Relaxed structures: Pb3HfZr2O9

In Pb3HfZr2O9, every Hf atom was replaced by Ti or Sn. Each began in the structure of Pb3HfZr2O9, and the atoms and the lattice relaxed within its symmetry.

Pb3HfZr2O9 (Cmmm), unstable to distortion according to a learned potential, relaxed in r2SCAN (VASP):
{"group": "Cmmm", "cell": {"a": 5.875, "b": 17.663, "c": 4.132}, "sites": [["Hf", "2a", 0, 0, 0], ["O", "2d", 0, 0, 0.5], ["O", "4e", 0.25, 0.25, 0], ["O", "4j", 0, 0.3443, 0.5], ["O", "8p", 0.243, "1/12", 0], ["Pb", "2c", 0, 0.5, 0.5], ["Pb", "4j", 0, 0.1551, 0.5], ["Zr", "4i", 0, 0.3317, 0]]}

Pb3HfZr2O9 (Cmmm), unstable to distortion according to a learned potential, relaxed in WC (SIESTA):
{"group": "Cmmm", "cell": {"a": 5.86, "b": 17.616, "c": 4.133}, "sites": [["Hf", "2a", 0, 0, 0], ["O", "2d", 0, 0, 0.5], ["O", "4e", 0.25, 0.25, 0], ["O", "4j", 0, 0.3417, 0.5], ["O", "8p", 0.245, 0.0834, 0], ["Pb", "2c", 0, 0.5, 0.5], ["Pb", "4j", 0, 0.1588, 0.5], ["Zr", "4i", 0, 0.3324, 0]]}

Pb3TiZr2O9 (Cmmm), unstable to distortion according to a learned potential, relaxed in PBEsol (VASP):
{"group": "Cmmm", "cell": {"a": 5.771, "b": 17.431, "c": 4.05}, "sites": [["O", "2d", 0, 0, 0.5], ["O", "4e", 0.25, 0.25, 0], ["O", "4j", 0, 0.3506, 0.5], ["O", "8p", 0.234, 0.0799, 0], ["Pb", "2c", 0, 0.5, 0.5], ["Pb", "4j", 0, 0.1459, 0.5], ["Ti", "2a", 0, 0, 0], ["Zr", "4i", 0, 0.3317, 0]]}

Pb3TiZr2O9 (Cmmm), unstable to distortion according to a learned potential, relaxed in WC (SIESTA):
{"group": "Cmmm", "cell": {"a": 5.777, "b": 17.439, "c": 4.071}, "sites": [["O", "2d", 0, 0, 0.5], ["O", "4e", 0.25, 0.25, 0], ["O", "4j", 0, 0.3488, 0.5], ["O", "8p", 0.235, 0.0799, 0], ["Pb", "2c", 0, 0.5, 0.5], ["Pb", "4j", 0, 0.1488, 0.5], ["Ti", "2a", 0, 0, 0], ["Zr", "4i", 0, 0.3323, 0]]}

Pb3SnZr2O9 (Cmmm), unstable to distortion according to a learned potential, relaxed in PBEsol (VASP):
{"group": "Cmmm", "cell": {"a": 5.827, "b": 17.529, "c": 4.12}, "sites": [["O", "2d", 0, 0, 0.5], ["O", "4e", 0.25, 0.25, 0], ["O", "4j", 0, 0.3442, 0.5], ["O", "8p", 0.2423, 0.0832, 0], ["Pb", "2c", 0, 0.5, 0.5], ["Pb", "4j", 0, 0.1542, 0.5], ["Sn", "2a", 0, 0, 0], ["Zr", "4i", 0, 0.3318, 0]]}

Pb3SnZr2O9 (Cmmm), unstable to distortion according to a learned potential, relaxed in WC (SIESTA):
{"group": "Cmmm", "cell": {"a": 5.843, "b": 17.557, "c": 4.147}, "sites": [["O", "2d", 0, 0, 0.5], ["O", "4e", 0.25, 0.25, 0], ["O", "4j", 0, 0.3401, 0.5], ["O", "8p", 0.2452, 0.0835, 0], ["Pb", "2c", 0, 0.5, 0.5], ["Pb", "4j", 0, 0.1582, 0.5], ["Sn", "2a", 0, 0, 0], ["Zr", "4i", 0, 0.3321, 0]]}
